Relaxed structures: Ba3V2O7

In Ba3V2O7, the spins of the V atoms were started parallel, alternating in sign from one plane of V to the next, or absent. The atoms, the lattice and the sizes of the moments relaxed in each state.

Ba3V2O7 (I4/mmm), spins ferromagnetic, relaxed in r2SCAN (VASP):
{"group": "I4/mmm", "cell": {"a": 3.964, "c": 21.065}, "sites": [["Ba", "2a", 0, 0, 0], ["Ba", "4e", 0, 0, 0.1825], ["O", "2b", 0, 0, 0.5], ["O", "4e", 0, 0, 0.3156], ["O", "8g", 0, 0.5, 0.0935], ["V", "4e", 0, 0, 0.4068]]}

Ba3V2O7 (I4/mmm), spins ferromagnetic, relaxed in PBEsol (VASP) (doubtful):
{"group": "I4/mmm", "cell": {"a": 3.904, "c": 20.995}, "sites": [["Ba", "2a", 0, 0, 0], ["Ba", "4e", 0, 0, 0.1832], ["O", "2b", 0, 0, 0.5], ["O", "4e", 0, 0, 0.3146], ["O", "8g", 0, 0.5, 0.0936], ["V", "4e", 0, 0, 0.4069]]}

Ba3V2O7 (I4/mmm), spins alternating (100) planes, relaxed in r2SCAN (VASP):
{"group": "I4/mmm", "cell": {"a": 3.964, "c": 21.056}, "sites": [["Ba", "2a", 0, 0, 0], ["Ba", "4e", 0, 0, 0.1826], ["O", "2b", 0, 0, 0.5], ["O", "4e", 0, 0, 0.3155], ["O", "8g", 0, 0.5, 0.0935], ["V", "4e", 0, 0, 0.4067]]}

Ba3V2O7 (I4/mmm), spins alternating (100) planes, relaxed in PBEsol (VASP):
{"group": "I4/mmm", "cell": {"a": 3.903, "c": 20.994}, "sites": [["Ba", "2a", 0, 0, 0], ["Ba", "4e", 0, 0, 0.1833], ["O", "2b", 0, 0, 0.5], ["O", "4e", 0, 0, 0.3145], ["O", "8g", 0, 0.5, 0.0936], ["V", "4e", 0, 0, 0.4069]]}

Ba3V2O7 (started in I4/mmm), spins alternating (110) planes, relaxed in r2SCAN (VASP):
{"group": "Cmmm", "cell": {"a": 5.578, "b": 21.171, "c": 5.578}, "sites": [["Ba", "2a", 0, 0, 0], ["Ba", "2c", 0, 0.5, 0.5], ["Ba", "4i", 0, 0.1832, 0], ["Ba", "4j", 0, 0.3168, 0.5], ["O", "2b", 0, 0.5, 0], ["O", "2d", 0, 0, 0.5], ["O", "4i", 0, 0.3155, 0], ["O", "4j", 0, 0.1846, 0.5], ["O", "16r", 0.2499, 0.4066, 0.2499], ["V", "4i", 0, 0.4072, 0], ["V", "4j", 0, 0.0928, 0.5]]}

Ba3V2O7 (I4/mmm), no spin, relaxed in r2SCAN (VASP):
{"group": "I4/mmm", "cell": {"a": 3.933, "c": 21.187}, "sites": [["Ba", "2a", 0, 0, 0], ["Ba", "4e", 0, 0, 0.1831], ["O", "2b", 0, 0, 0.5], ["O", "4e", 0, 0, 0.3155], ["O", "8g", 0, 0.5, 0.0933], ["V", "4e", 0, 0, 0.4072]]}

Ba3V2O7 (I4/mmm), no spin, relaxed in PBEsol (VASP):
{"group": "I4/mmm", "cell": {"a": 3.901, "c": 21.007}, "sites": [["Ba", "2a", 0, 0, 0], ["Ba", "4e", 0, 0, 0.1833], ["O", "2b", 0, 0, 0.5], ["O", "4e", 0, 0, 0.3145], ["O", "8g", 0, 0.5, 0.0935], ["V", "4e", 0, 0, 0.4069]]}
